Relaxed structures: Mg3ZnO4

One point defect at a time was put into Mg3ZnO4: O vacancy (next to 4 Mg and 2 Zn); Mg vacancy (site 1 of 2); Zn-on-Mg antisite (site 2 of 2). The perfect cell has 32 atoms. Its lattice was held, and the atoms relaxed.

Mg3ZnO4 (C2/c), relaxed in r2SCAN:
{"group": "C2/c", "cell": {"a": 10.333, "b": 5.969, "c": 5.173, "beta": 109.5}, "sites": [["Mg", "4e", 0, 0.1256, 0.75], ["Mg", "8f", 0.2491, 0.3751, 0.746], ["O", "8f", 0.1264, 0.122, 0.5036], ["O", "8f", 0.1273, 0.3723, 0.9989], ["Zn", "4e", 0, 0.3746, 0.25]]}

A neutral O vacancy (next to 4 Mg and 2 Zn) in Mg3ZnO4 (C2/c), 32-atom cell, relaxed in r2SCAN:
31
Lattice="0 -5.9692 0 -3.4421 2.9846 -4.8744 6.891 2.9846 -4.8792" pbc="T T T"
Mg 3.022 0.777 -8.517
Zn 3.013 3.727 -8.506
O 3.889 -0.712 -7.286
O 1.293 0.744 -7.32
O 3.908 2.239 -7.314
O 1.28 3.78 -7.318
Mg -0.475 0.717 -6.194
Mg -0.437 -2.171 -6.113
Mg 2.172 -0.741 -6.081
Mg 4.737 0.771 -6.068
Mg 4.735 3.728 -6.105
Zn 2.012 2.243 -5.985
O 3.095 -2.185 -4.869
O 0.424 -0.67 -4.912
O 5.6 -0.746 -4.874
O -2.078 0.793 -4.875
O 5.617 2.267 -4.893
O -2.117 -2.242 -4.849
O 3.042 0.728 -4.846
Zn 1.145 -2.565 -3.914
Mg -1.274 -0.733 -3.671
Mg 3.888 2.257 -3.695
Mg -1.35 -3.721 -3.587
Mg 3.882 -0.744 -3.624
Mg 1.344 0.636 -3.61
O 2.172 -3.749 -2.461
O -0.419 0.742 -2.465
O -0.441 -2.22 -2.435
O 2.214 -0.698 -2.358
Zn 0.422 -3.719 -1.218
Mg 0.46 -0.756 -1.223

A neutral O vacancy (next to 4 Mg and 2 Zn) in Mg3ZnO4 (C2/c), 32-atom cell, relaxed in PBEsol:
31
Lattice="0 -5.9783 0 -3.4456 2.9891 -4.8823 6.8992 2.9891 -4.888" pbc="T T T"
Mg 3.026 0.778 -8.532
Zn 3.018 3.734 -8.522
O 3.893 -0.713 -7.298
O 1.295 0.744 -7.331
O 3.909 2.243 -7.325
O 1.283 3.783 -7.33
Mg -0.475 0.719 -6.205
Mg -0.436 -2.179 -6.119
Mg 2.173 -0.744 -6.092
Mg 4.744 0.772 -6.077
Mg 4.74 3.734 -6.119
Zn 2.017 2.245 -5.996
O -2.119 -2.247 -4.858
O 3.098 -2.187 -4.876
O 0.424 -0.671 -4.921
O 5.608 -0.746 -4.884
O 3.045 0.73 -4.855
O -2.082 0.792 -4.882
O 5.623 2.271 -4.902
Zn 1.154 -2.559 -3.916
Mg -1.278 -0.736 -3.68
Mg 3.891 2.26 -3.704
Mg -1.346 -3.727 -3.594
Mg 3.888 -0.744 -3.627
Mg 1.343 0.642 -3.618
O 2.172 -3.755 -2.466
O -0.42 0.742 -2.47
O -0.439 -2.224 -2.439
O 2.215 -0.701 -2.363
Zn 0.422 -3.726 -1.221
Mg 0.459 -0.759 -1.225

A neutral Mg vacancy (site 1 of 2) in Mg3ZnO4 (C2/c), 32-atom cell, spin-polarized, relaxed in r2SCAN:
{"group": "C2", "cell": {"a": 11.934, "b": 5.969, "c": 10.333, "beta": 125.2}, "sites": [["Mg", "2a", 0, 0.2499, 0], ["Mg", "4c", 0.0026, 0.505, 0.7457], ["Mg", "4c", 0.0027, 0.9957, 0.2575], ["Mg", "4c", 0.2434, 0.7495, 0.5017], ["Mg", "4c", 0.2453, 0.9958, 0.745], ["Mg", "4c", 0.2497, 0.7499, 0.0033], ["O", "4c", 0.1225, 0.749, 0.2503], ["O", "4c", 0.1245, 0.001, 0.9992], ["O", "4c", 0.1248, 0.2521, 0.2494], ["O", "4c", 0.1249, 0.2477, 0.7515], ["O", "4c", 0.1251, 0.4981, 0.0001], ["O", "4c", 0.1311, 0.4821, 0.4996], ["O", "4c", 0.1327, 0.0163, 0.5007], ["O", "4c", 0.1328, 0.7514, 0.766], ["Zn", "2a", 0, 0.7482, 0], ["Zn", "2b", 0, 0.2454, 0.5], ["Zn", "4c", 0.2425, 0.5099, 0.7422]]}

A neutral Mg vacancy (site 1 of 2) in Mg3ZnO4 (C2/c), 32-atom cell, spin-polarized, relaxed in PBEsol:
{"group": "C2", "cell": {"a": 11.952, "b": 5.978, "c": 10.345, "beta": 125.18}, "sites": [["Mg", "2b", 0, 0.4997, 0.5], ["Mg", "4c", 0.0028, 0.755, 0.2454], ["Mg", "4c", 0.0029, 0.2459, 0.7578], ["Mg", "4c", 0.2434, 0.9994, 0.0018], ["Mg", "4c", 0.2453, 0.2463, 0.2448], ["Mg", "4c", 0.2494, 0.0001, 0.5033], ["O", "4c", 0.1225, 0.9988, 0.75], ["O", "4c", 0.1244, 0.2508, 0.4992], ["O", "4c", 0.1246, 0.502, 0.7493], ["O", "4c", 0.1248, 0.7483, 0.5], ["O", "4c", 0.1253, 0.4979, 0.252], ["O", "4c", 0.1308, 0.732, 0.9999], ["O", "4c", 0.1325, 0.2661, 0.0008], ["O", "4c", 0.1329, 0.0016, 0.2657], ["Zn", "2a", 0, 0.4947, 0], ["Zn", "2b", 0, 0.9982, 0.5], ["Zn", "4c", 0.2423, 0.7599, 0.2419]]}

A neutral Zn-on-Mg antisite (site 2 of 2) in Mg3ZnO4 (C2/c), 32-atom cell, relaxed in r2SCAN:
32
Lattice="0 -5.9692 0 -3.4421 2.9846 -4.8744 6.891 2.9846 -4.8792" pbc="T T T"
Mg 3.027 0.75 -8.52
Zn 3.009 3.733 -8.549
O 3.877 -0.745 -7.311
O 1.288 0.729 -7.33
O 3.894 2.24 -7.333
O 1.267 3.747 -7.312
Mg -0.426 -2.239 -6.075
Mg 2.156 -0.748 -6.097
Mg -0.43 0.746 -6.114
Zn 4.739 0.746 -6.076
Zn 2.151 2.238 -6.098
Mg 4.737 3.73 -6.117
O -2.14 -2.257 -4.854
O 3.045 -2.222 -4.885
O 5.584 -0.777 -4.862
O 0.424 -0.728 -4.894
O -2.126 0.761 -4.882
O 0.407 2.222 -4.871
O 5.6 2.273 -4.883
O 3.003 0.729 -4.847
Zn 1.304 -2.236 -3.665
Mg -1.292 -0.747 -3.674
Mg 1.285 0.75 -3.652
Mg 3.875 2.237 -3.68
Mg -1.288 -3.729 -3.635
Mg 3.88 -0.744 -3.641
O -0.441 0.727 -2.453
O 2.18 -3.747 -2.444
O -0.434 -2.224 -2.446
O 2.163 -0.728 -2.421
Zn 0.435 -3.734 -1.219
Mg 0.43 -0.753 -1.218

A neutral Zn-on-Mg antisite (site 2 of 2) in Mg3ZnO4 (C2/c), 32-atom cell, relaxed in PBEsol:
32
Lattice="0 -5.9783 0 -3.4456 2.9891 -4.8823 6.8992 2.9891 -4.888" pbc="T T T"
Zn 3.012 3.739 -8.566
Mg 3.033 0.752 -8.532
O 3.883 -0.746 -7.324
O 1.29 0.73 -7.344
O 3.897 2.243 -7.343
O 1.271 3.753 -7.325
Mg -0.425 -2.243 -6.083
Mg 2.16 -0.749 -6.108
Mg -0.431 0.747 -6.127
Zn 4.745 0.747 -6.084
Zn 2.154 2.241 -6.109
Mg 4.741 3.736 -6.13
O -2.143 -2.261 -4.861
O 3.048 -2.225 -4.893
O 5.592 -0.776 -4.873
O 0.425 -0.729 -4.902
O 3.007 0.731 -4.858
O -2.129 0.761 -4.889
O 0.409 2.227 -4.88
O 5.607 2.275 -4.892
Zn 1.307 -2.238 -3.672
Mg -1.295 -0.749 -3.681
Mg 1.286 0.752 -3.657
Mg 3.879 2.24 -3.691
Mg -1.288 -3.734 -3.636
Mg 3.886 -0.744 -3.646
O -0.441 0.727 -2.456
O 2.181 -3.752 -2.448
O -0.434 -2.229 -2.448
O 2.165 -0.729 -2.425
Zn 0.436 -3.741 -1.221
Mg 0.429 -0.757 -1.22
